CoCO3 (Cm)

CoCO3 was derived from NiCO3 (Cm; itself made from CuCO3 by substitution) by replacing Ni by Mn, then replacing Mn by Co.

VASP relaxed the cell in PBEsol, with PBE PAW potentials (C, O, Co), a 520 eV cutoff, Gaussian smearing of 0.1 eV. A copy was also relaxed with the machine-learned potential PET-OMat-S.

Computing times, on virtual CPUs of a shared server
Method | k-points | One run
PBEsol (VASP) | 9×9×12 | 3.5 min on 4 CPUs
PET-OMat-S | n/a | under 1 s on 1 CPU
One run is the wall time to compute the 5-atom cell from scratch, at fixed geometry with those k-points, plus any analysis of its bands, orbitals and charges, which differs between methods.

A machine-learned potential finds that this structure, once disturbed, distorts and gains at least 22 meV per atom. PBEsol often misses the gap of magnetic compounds like this one. The formation energy's elemental references include diamond-cubic C. Bulk CoCO3 was computed with parallel spins. At its relaxed geometry under PBEsol, one antiparallel start ends about 80 meV per magnetic atom higher, and no other order was tried.

Method | Formation energy (eV/atom) | Spin moment per atom (μB) | Volume per atom (Å³)
PBEsol | −0.999 | 0.60 | 11.50
PET-OMat-S | n/a | n/a | 12.49

It has no band gap in PBEsol.

A sample of this composition has been made, with a cell that fits R-3c (Zhang and Reeder, 1999).

At 0 K, PET-OMat-S finds it unstable, with imaginary vibration at the zone centre (down to 101i cm⁻¹).

data_CoCO3
_symmetry_space_group_name_H-M 'Cm'
_symmetry_Int_Tables_number 8
_cell_length_a 7.943
_cell_length_b 4.822
_cell_length_c 3.044
_cell_angle_alpha 90
_cell_angle_beta 99.58
_cell_angle_gamma 90
loop_
_atom_site_label
_atom_site_fract_x
_atom_site_fract_y
_atom_site_fract_z
C1 0.0245 0 0.1065
O1 0.4467 0.267 0.9831
O2 0.1635 0 0.378
Co1 0.4085 0 0.4642

Co has 5 O at 1.92 to 2.02 Å; C has 3 O at 1.26 to 1.31 Å.